Trigonal Pb2MnO3 from first principles

Pb2MnO3 was derived from Ca2MnO3 (P-3m1) by replacing Ca by Ba, then replacing Ba by Pb.

Method
Structure relaxed by r2SCAN in the program VASP. Relaxed separately: PBEsol (Quantum ESPRESSO).

Computing times, on virtual CPUs of a shared Intel Xeon server
Method | k-points | One run
r2SCAN (VASP) | 12×12×5 | not given
r2SCAN (GPAW) | 12×12×5 | 5.1 min on 8 CPUs
PBEsol (Quantum ESPRESSO) | 12×12×5 | not given
rMS-RPBEl (VASP) | 12×12×5 | not given
HSE06 (VASP) | 7×7×3 | not given
PBEsol+DMFT (w2dynamics) | 16×16×4 | not given
One run is the wall time to compute the 6-atom cell from scratch, at fixed geometry with those k-points, plus any analysis of its bands, orbitals and charges, which differs between methods. DMFT's k-points and times are for primitive cells, which can have fewer atoms, and one run covers its bands and all the iterations of its loop.

The cell's proportions changed by 29% as it relaxed. A machine-learned potential finds that this structure, once disturbed, distorts and gains at least 115 meV per atom. The formation energy's elemental references include antiferromagnetic fcc Mn. The spins were started parallel, and another order may lie lower. A review of the runs doubts the spin moment per atom and band gap from HSE06 (VASP), as the result may owe much to the strain of another method's geometry.

Properties
Property | Method and value
Formation energy (eV/atom) | r2SCAN gives −1.233, PBEsol gives −1.045
Spin moment per atom (μB) | r2SCAN gives 0.67, PBEsol gives 0.65
Volume per atom (Å³) | r2SCAN gives 14.74, PBEsol gives 14.42

It has no band gap in r2SCAN. The machine-learned potential PET-OMat-S has no result, as it relaxes the crystal to another structure. Dynamical mean-field theory (PBEsol+DMFT in w2dynamics; U = 6.8 eV and J = 0.76 eV on Mn d; a static U of 8 eV on O p) describes the paramagnet at 600 K. Such results depend on U and J, and some true Mott insulators stay metals. The paramagnet is a bad metal, in which d electrons of Mn scatter too strongly to form quasiparticles, so it has no mass enhancement. It has unscreened d moments of up to 4.2 μB.

Structure
data_Pb2MnO3
_symmetry_space_group_name_H-M 'P-3m1'
_symmetry_Int_Tables_number 164
_cell_length_a 3.225
_cell_length_b 3.225
_cell_length_c 9.82
_cell_angle_alpha 90
_cell_angle_beta 90
_cell_angle_gamma 120
loop_
_atom_site_label
_atom_site_fract_x
_atom_site_fract_y
_atom_site_fract_z
O1 0 0 0.5
O2 0.6667 0.3333 0.0966
Pb1 0.3333 0.6667 0.326
Mn1 0 0 0

Mn has 6 O at 2.09 Å; Pb has 3 O at 2.53 Å.